Relaxed structures: Ta3B4

In Ta3B4, a fraction x of the Ta atoms was replaced by Nb. Every composition used one cell of 14 atoms with 6 of these sites, and the atoms and the lattice relaxed.

Ta3B4 (Immm), relaxed in HSE06:
{"group": "Immm", "cell": {"a": 3.13, "b": 3.285, "c": 13.974}, "sites": [["B", "4i", 0, 0, 0.4358], ["B", "4j", 0, 0.5, 0.1335], ["Ta", "2a", 0, 0, 0], ["Ta", "4j", 0, 0.5, 0.3148]]}

Ta2NbB4 (P1), relaxed in PBEsol:
14
Lattice="3.1248 3.2767 -0.0001 3.1247 -3.2766 0 -1.5623 -1.6383 -6.9929" pbc="T T T"
B 3.124 -3.276 -6.094
B 3.125 0 -6.094
B 1.562 -3.276 -5.125
B 1.562 -0.001 -5.133
Ta 0.001 -1.639 -4.402
Ta 3.124 -1.637 -4.4
Nb 1.563 -0.001 -2.591
Ta 4.687 0.001 -2.591
B 3.125 -1.637 -1.863
B 3.125 1.638 -1.863
B 1.563 -1.639 -0.9
B 4.687 -1.637 -0.901
Nb 0 0 0
Ta 3.125 0 -0.001

Ta2NbB4 (P1), relaxed in HSE06:
14
Lattice="3.1313 3.2868 0 3.131 -3.2865 0 -1.5655 -1.6434 -6.9943" pbc="T T T"
B 3.131 -3.286 -6.097
B 3.131 0 -6.097
B 1.566 -3.286 -5.126
B 1.565 0 -5.133
Ta 0 -1.644 -4.405
Ta 3.131 -1.642 -4.402
Nb 1.566 -0.001 -2.588
Ta 4.696 0.001 -2.588
B 3.131 -1.643 -1.865
B 3.131 1.643 -1.865
B 1.566 -1.643 -0.899
B 1.566 1.643 -0.9
Nb 0 0 -0.001
Ta 3.132 0 -0.001

Ta3Nb3B8 (P-1), relaxed in PBEsol:
{"group": "P-1", "cell": {"a": 4.529, "b": 4.529, "c": 7.356, "alpha": 72.07, "beta": 89.17, "gamma": 87.29}, "sites": [["B", "2i", 0, 0.4356, 0.1287], ["B", "2i", 0.2501, 0.117, 0.2664], ["B", "2i", 0.2501, 0.3828, 0.7347], ["B", "2i", 0.5, 0.0642, 0.8714], ["Nb", "1a", 0, 0, 0], ["Nb", "2i", 0.2502, 0.5647, 0.3707], ["Ta", "1e", 0.5, 0.5, 0], ["Ta", "2i", 0.2502, 0.9352, 0.6297]]}

Ta3Nb3B8 (P-1), relaxed in HSE06:
{"group": "P-1", "cell": {"a": 4.54, "b": 4.54, "c": 7.358, "alpha": 72.03, "beta": 89.15, "gamma": 87.25}, "sites": [["B", "2i", 0.0002, 0.4358, 0.1285], ["B", "2i", 0.25, 0.1168, 0.2667], ["B", "2i", 0.2501, 0.3829, 0.7344], ["B", "2i", 0.4999, 0.9357, 0.1284], ["Nb", "1a", 0, 0, 0], ["Nb", "2i", 0.2502, 0.5649, 0.3704], ["Ta", "1e", 0.5, 0.5, 0], ["Ta", "2i", 0.2502, 0.9351, 0.63]]}

TaNb5B8 (C2), relaxed in PBEsol:
{"group": "C2", "cell": {"a": 4.533, "b": 14.017, "c": 4.533, "beta": 92.72}, "sites": [["B", "2a", 0, 0.6172, 0], ["B", "2a", 0, 0.8824, 0], ["B", "2b", 0, 0.1172, 0.5], ["B", "2b", 0, 0.383, 0.5], ["B", "4c", 0.2499, 0.6857, 0.2502], ["B", "4c", 0.25, 0.3144, 0.7499], ["Nb", "2a", 0, 0.0647, 0], ["Nb", "2a", 0, 0.4351, 0], ["Nb", "2b", 0, 0.9352, 0.5], ["Nb", "4c", 0.25, 0.75, 0.7499], ["Ta", "2b", 0, 0.5648, 0.5]]}

TaNb5B8 (C2), relaxed in HSE06:
{"group": "C2", "cell": {"a": 4.542, "b": 14.012, "c": 4.542, "beta": 92.75}, "sites": [["B", "2a", 0, 0.6171, 0], ["B", "2a", 0, 0.8826, 0], ["B", "2b", 0, 0.1171, 0.5], ["B", "2b", 0, 0.3832, 0.5], ["B", "4c", 0.25, 0.8143, 0.2501], ["B", "4c", 0.25, 0.1858, 0.75], ["Nb", "2a", 0, 0.0649, 0], ["Nb", "2a", 0, 0.4348, 0], ["Nb", "2b", 0, 0.935, 0.5], ["Nb", "4c", 0.2499, 0.75, 0.7499], ["Ta", "2b", 0, 0.5649, 0.5]]}

Nb3B4 (Immm), relaxed in r2SCAN:
{"group": "Immm", "cell": {"a": 3.143, "b": 3.305, "c": 14.091}, "sites": [["B", "4i", 0, 0, 0.4358], ["B", "4j", 0, 0.5, 0.1322], ["Nb", "2a", 0, 0, 0], ["Nb", "4j", 0, 0.5, 0.315]]}

Nb3B4 (Immm), relaxed in PBEsol:
{"group": "Immm", "cell": {"a": 3.13, "b": 3.281, "c": 14.029}, "sites": [["B", "4i", 0, 0, 0.4356], ["B", "4j", 0, 0.5, 0.1324], ["Nb", "2a", 0, 0, 0], ["Nb", "4j", 0, 0.5, 0.3148]]}

Nb3B4 (Immm), relaxed in HSE06:
{"group": "Immm", "cell": {"a": 3.135, "b": 3.287, "c": 14.021}, "sites": [["B", "4i", 0, 0, 0.4357], ["B", "4j", 0, 0.5, 0.1326], ["Nb", "2a", 0, 0, 0], ["Nb", "4j", 0, 0.5, 0.315]]}
